Relaxed structures: Ge2Bi2SeTe4

In Ge2Bi2SeTe4, a fraction x of the Bi atoms was replaced by Sc. Every composition used one cell of 9 atoms with 2 of these sites, and the atoms and the lattice relaxed.

Ge2Bi2SeTe4 (Cm), unstable to distortion according to a learned potential, relaxed in PBEsol (VASP):
{"group": "Cm", "cell": {"a": 13.476, "b": 6.052, "c": 9.435, "beta": 134.4}, "sites": [["Bi", "2a", 0.1795, 0.5, 0.5779], ["Bi", "2a", 0.3196, 0, 0.4216], ["Ge", "2a", 0.0049, 0.5, 0.013], ["Ge", "2a", 0.4112, 0.5, 0.1888], ["Se", "2a", 0.4039, 0, 0.1992], ["Te", "2a", 0.1068, 0.5, 0.8293], ["Te", "2a", 0.1911, 0, 0.5971], ["Te", "2a", 0.287, 0.5, 0.3773], ["Te", "2a", 0.4959, 0.5, 0.9957]]}

Ge2Bi2SeTe4 (Cm), unstable to distortion according to a learned potential, relaxed in r2SCAN+rVV10 (VASP):
{"group": "Cm", "cell": {"a": 13.624, "b": 6.097, "c": 9.558, "beta": 133.98}, "sites": [["Bi", "2a", 0.176, 0.5, 0.7734], ["Bi", "2a", 0.3176, 0, 0.2104], ["Ge", "2a", 0.0814, 0, 0.3625], ["Ge", "2a", 0.4907, 0, 0.9827], ["Se", "2a", 0.096, 0.5, 0.4031], ["Te", "2a", 0.0083, 0, 0.0156], ["Te", "2a", 0.2188, 0, 0.8122], ["Te", "2a", 0.3136, 0.5, 0.2211], ["Te", "2a", 0.3978, 0, 0.6191]]}

Ge2Bi2SeTe4 (Cm), unstable to distortion according to a learned potential, relaxed in PBE (CP2K):
{"group": "Cm", "cell": {"a": 13.908, "b": 6.199, "c": 9.698, "beta": 133.52}, "sites": [["Bi", "2a", 0.1826, 0.5, 0.7892], ["Bi", "2a", 0.3258, 0, 0.226], ["Ge", "2a", 0.0087, 0.5, 0.0128], ["Ge", "2a", 0.4239, 0.5, 0.6429], ["Se", "2a", 0.4106, 0, 0.6029], ["Te", "2a", 0.0963, 0.5, 0.3749], ["Te", "2a", 0.188, 0, 0.7866], ["Te", "2a", 0.2749, 0.5, 0.1826], ["Te", "2a", 0.4892, 0.5, 0.982]]}

Ge2ScBiSeTe4 (Cm), unstable to distortion according to a learned potential, relaxed in r2SCAN+rVV10 (VASP):
{"group": "Cm", "cell": {"a": 13.346, "b": 5.975, "c": 9.415, "beta": 134.21}, "sites": [["Bi", "2a", 0.3925, 0.5, 0.5664], ["Ge", "2a", 0.2818, 0, 0.1802], ["Ge", "2a", 0.4906, 0, 0.0063], ["Sc", "2a", 0.099, 0, 0.4112], ["Se", "2a", 0.3224, 0.5, 0.2116], ["Te", "2a", 0.0131, 0, 0.0223], ["Te", "2a", 0.0961, 0.5, 0.3949], ["Te", "2a", 0.2146, 0, 0.8118], ["Te", "2a", 0.3898, 0, 0.5953]]}

Ge2ScBiSeTe4 (Cm), unstable to distortion according to a learned potential, relaxed in PBE (CP2K):
{"group": "Cm", "cell": {"a": 13.58, "b": 6.052, "c": 9.613, "beta": 134.29}, "sites": [["Bi", "2a", 0.4105, 0.5, 0.5869], ["Ge", "2a", 0.0019, 0.5, 0.0247], ["Ge", "2a", 0.2859, 0, 0.197], ["Sc", "2a", 0.0892, 0, 0.4004], ["Se", "2a", 0.3213, 0.5, 0.2167], ["Te", "2a", 0.0101, 0, 0.017], ["Te", "2a", 0.0947, 0.5, 0.3895], ["Te", "2a", 0.2122, 0, 0.7935], ["Te", "2a", 0.3741, 0, 0.5743]]}

Ge2Sc2SeTe4 (Cm), relaxed in PBEsol (VASP):
{"group": "Cm", "cell": {"a": 12.854, "b": 5.777, "c": 9.168, "beta": 134.35}, "sites": [["Ge", "2a", 0.0011, 0.5, 0.0134], ["Ge", "2a", 0.2858, 0, 0.1932], ["Sc", "2a", 0.093, 0, 0.3986], ["Sc", "2a", 0.4061, 0.5, 0.5848], ["Se", "2a", 0.3167, 0.5, 0.2257], ["Te", "2a", 0.1054, 0.5, 0.401], ["Te", "2a", 0.2034, 0, 0.7984], ["Te", "2a", 0.3942, 0, 0.5939], ["Te", "2a", 0.4941, 0.5, 0.9909]]}

Ge2Sc2SeTe4 (Cm), relaxed in r2SCAN+rVV10 (VASP):
{"group": "Cm", "cell": {"a": 13.073, "b": 5.832, "c": 9.299, "beta": 134.57}, "sites": [["Ge", "2a", 0.0074, 0.5, 0.9908], ["Ge", "2a", 0.2143, 0.5, 0.8027], ["Sc", "2a", 0.093, 0, 0.4158], ["Sc", "2a", 0.407, 0.5, 0.6011], ["Se", "2a", 0.1787, 0, 0.7694], ["Te", "2a", 0.0021, 0, 0.0067], ["Te", "2a", 0.1073, 0.5, 0.4089], ["Te", "2a", 0.2975, 0.5, 0.2032], ["Te", "2a", 0.3928, 0, 0.6014]]}

Ge2Sc2SeTe4 (Cm), relaxed in PBE (CP2K):
{"group": "Cm", "cell": {"a": 13.182, "b": 5.896, "c": 9.406, "beta": 134.46}, "sites": [["Ge", "2a", 0.2848, 0, 0.1979], ["Ge", "2a", 0.4968, 0, 0.0149], ["Sc", "2a", 0.0933, 0, 0.3989], ["Sc", "2a", 0.4076, 0.5, 0.5826], ["Se", "2a", 0.3224, 0.5, 0.233], ["Te", "2a", 0.1089, 0.5, 0.4009], ["Te", "2a", 0.1995, 0, 0.7904], ["Te", "2a", 0.3904, 0, 0.589], ["Te", "2a", 0.4964, 0.5, 0.9924]]}
